Cubic La2ScInO6 from first principles

La2ScInO6 was built from La2TiAlO6 (Fm-3m; itself made from LaAlO3 by substitution) by replacing Ti by Sc, then replacing Al by In.

Method
Quantum ESPRESSO relaxed the cell in PBEsol, with GBRV 1.5 ultrasoft PBEsol pseudopotentials, cutoffs of 50 Ry for the orbitals and 400 Ry for the density, and Gaussian smearing of 0.02 eV. That geometry also served for the hybrid B3LYP (VASP). A copy was also relaxed with the machine-learned potential SevenNet-l3i5.

Computing times, on virtual CPUs of a shared server
Method | k-points | One run
PBEsol (Quantum ESPRESSO) | 6×6×6 | 4.9 min on 2 CPUs
r2SCAN (VASP) | 6×6×6 | not given
B3LYP (VASP) | 3×3×3 | not given
SevenNet-l3i5 | n/a | 1 s on 1 CPU
One run is the wall time to compute the 10-atom cell from scratch, at fixed geometry with those k-points, plus any analysis of its bands, orbitals and charges, which differs between methods.

A machine-learned potential finds that this structure, once disturbed, distorts and gains at least 257 meV per atom. The B3LYP k-mesh misses a band edge, which was reached by a step of 0.14 eV along the PBEsol bands.

Properties
Band gap (eV): PBEsol gives 2.46, B3LYP gives 4.32
Formation energy (eV/atom): PBEsol gives −2.874, SevenNet-l3i5 gives −2.771
Volume per atom (Å³): PBEsol gives 13.46, SevenNet-l3i5 gives 13.98

In PBEsol the gap is indirect; the valence edge is mainly O p; the conduction edge is mainly La d.

Stability
At 0 K, SevenNet-l3i5 finds it unstable, with imaginary vibration at the zone centre (down to 273i cm⁻¹).

Structure
The crystal is cubic (Fm-3m). Its primitive cell in POSCAR format:
La2ScInO6
1.0
0 4.0679 4.0679
4.0679 0 4.0679
4.0679 4.0679 0
O In Sc La
6 1 1 2
Direct
0.2536 0.7464 0.2536
0.2536 0.2536 0.7464
0.7464 0.2536 0.2536
0.7464 0.2536 0.7464
0.7464 0.7464 0.2536
0.2536 0.7464 0.7464
0 0 0
0.5 0.5 0.5
0.25 0.25 0.25
0.75 0.75 0.75

Sc has 6 O at 2.00 Å; In has 6 O at 2.06 Å.